Relaxed structures: TaNbSi4

In TaNbSi4, one Nb atom in 6 (site 1 of 2) was replaced by Hf or W. All runs used one cell of 36 atoms, in which the atoms and the lattice relaxed.

Hf substituting for Nb (site 1 of 2) in TaNbSi4 (P2), 1 in 6, relaxed in PBEsol (VASP):
36
Lattice="-4.7807 0 -6.5829 4.7804 0 -6.5827 0 -8.2639 0" pbc="T T T"
Ta -1.193 -6.185 -10.969
Si 1.247 -4.784 -10.972
Si -1.246 -3.461 -10.968
Nb 1.202 -2.06 -10.982
Si -1.15 -0.666 -10.97
Si 1.142 -7.594 -10.949
Si -1.142 -7.594 -8.8
Ta 1.192 -6.185 -8.779
Si -1.248 -4.784 -8.776
Si 1.246 -3.461 -8.78
Nb -1.203 -2.06 -8.767
Si 1.15 -0.666 -8.779
Hf -2.39 -8.259 -6.583
Nb 2.39 -8.258 -6.583
Si 0.019 -6.948 -6.583
Si 4.761 -6.948 -6.583
Si -2.39 -5.424 -6.583
Si 2.39 -5.448 -6.583
Ta 0.008 -4.137 -6.583
Ta 4.772 -4.137 -6.582
Si -2.39 -2.834 -6.583
Si 2.39 -2.811 -6.583
Si 0.019 -1.324 -6.582
Si 4.761 -1.324 -6.583
Si 1.149 -7.604 -4.388
Ta -1.203 -6.204 -4.396
Si 1.247 -4.796 -4.385
Si -1.246 -3.472 -4.39
Nb 1.192 -2.079 -4.39
Si -1.144 -0.676 -4.364
Si -1.15 -7.604 -2.195
Ta 1.203 -6.204 -2.187
Si -1.247 -4.796 -2.198
Si 1.246 -3.472 -2.193
Nb -1.192 -2.079 -2.193
Si 1.144 -0.676 -2.219

W substituting for Nb (site 1 of 2) in TaNbSi4 (P2), 1 in 6, relaxed in PBEsol (VASP):
36
Lattice="-4.7502 0 -6.5523 4.7508 0 -6.5527 0 -8.2423 0" pbc="T T T"
Si 1.14 -7.602 -10.932
Ta -1.176 -6.186 -10.921
Si 1.245 -4.779 -10.919
Si -1.239 -3.459 -10.924
Nb 1.178 -2.066 -10.917
Si -1.138 -0.658 -10.922
Si -1.139 -7.602 -8.725
Ta 1.177 -6.186 -8.737
Si -1.244 -4.779 -8.738
Si 1.24 -3.459 -8.733
Nb -1.177 -2.066 -8.74
Si 1.139 -0.658 -8.735
W -2.375 -8.235 -6.552
Nb 2.376 -8.238 -6.553
Si -4.74 -6.935 -6.557
Si -2.375 -5.452 -6.552
Si 2.376 -5.436 -6.553
Ta -4.742 -4.129 -6.553
Ta -0.008 -4.129 -6.552
Si -2.375 -2.789 -6.552
Si 2.376 -2.803 -6.553
Si -0.01 -1.315 -6.557
Si -0.01 -6.935 -6.548
Si -4.739 -1.315 -6.548
Si 1.138 -7.592 -4.37
Ta -1.173 -6.174 -4.358
Si 1.245 -4.773 -4.372
Si -1.239 -3.453 -4.366
Nb 1.179 -2.055 -4.374
Si -1.142 -0.65 -4.38
Si -1.137 -7.592 -2.183
Ta 1.173 -6.174 -2.194
Si -1.244 -4.773 -2.18
Si 1.24 -3.453 -2.186
Nb -1.179 -2.055 -2.178
Si 1.142 -0.65 -2.172
